Computed properties of BaMg2PbSb (Pmm2)

BaMg2PbSb was built from BaMg2Pb2 (P4/nmm) by replacing 50% of the Pb by Sb in an ordered pattern.

Structure relaxed by PBEsol in the program VASP. Also run on that structure: r2SCAN+rVV10 (VASP). Relaxed separately: the machine-learned potential PET-OMat-S.

Computing times, on virtual CPUs of a shared server
Method | k-points | One run
PBEsol (VASP) | 7×7×3 | 4.9 min on 1 CPU
r2SCAN+rVV10 (VASP) | 7×7×3 | 7.4 min on 2 CPUs
PET-OMat-S | n/a | under 1 s on 1 CPU
One run is the wall time to compute the 10-atom cell from scratch, at fixed geometry with those k-points, plus any analysis of its bands, orbitals and charges, which differs between methods.

The density of states is a broadened average over interpolated bands, and can be 20% or more from the value at the Fermi level itself.

data_BaMg2PbSb
_symmetry_space_group_name_H-M 'Pmm2'
_symmetry_Int_Tables_number 25
_cell_length_a 5.087
_cell_length_b 5.087
_cell_length_c 11.41
_cell_angle_alpha 90
_cell_angle_beta 90
_cell_angle_gamma 90
loop_
_atom_site_label
_atom_site_fract_x
_atom_site_fract_y
_atom_site_fract_z
Mg1 0 0.5 0.3771
Mg2 0.5 0 0.6203
Mg3 0 0 0.0025
Mg4 0.5 0.5 0.0023
Ba1 0.5 0 0.2624
Ba2 0 0.5 0.7388
Sb1 0 0 0.5011
Pb1 0.5 0.5 0.501
Sb2 0.5 0 0.865
Pb2 0 0.5 0.1296

At 0 K, PET-OMat-S finds a vibration that is very soft or unstable.

Method | Formation energy (eV/atom) | Volume per atom (Å³) | Bulk modulus (GPa) | Density of states within 0.4 eV of E_F (states/eV per atom)
PBEsol | −0.536 | 29.53 | n/a | 0.22
PET-OMat-S | −0.497 | 30.94 | 33 | n/a
r2SCAN+rVV10 | n/a | n/a | n/a | 0.18

It has no band gap in PBEsol.